Relaxed structures: SiSbI

In SiSbI, every I atom was replaced by Cl or Br. Each began in the structure of SiSbI, and the atoms and the lattice relaxed within its symmetry.

SiSbI (P3m1), unstable to distortion according to a learned potential, relaxed in rev-vdW-DF2 (VASP):
{"group": "P3m1", "cell": {"a": 4.032, "c": 6.133}, "sites": [["I", "1c", "2/3", "1/3", 0.3015], ["Sb", "1a", 0, 0, 0.747], ["Si", "1b", "1/3", "2/3", 0.9516]]}

SiSbBr (P3m1), held on the lattice of SiSbI, relaxed in rev-vdW-DF2 (VASP):
{"group": "P3m1", "cell": {"a": 4.032, "c": 6.134}, "sites": [["Br", "1c", "2/3", "1/3", 0.2812], ["Sb", "1a", 0, 0, 0.7595], ["Si", "1b", "1/3", "2/3", 0.9593]]}
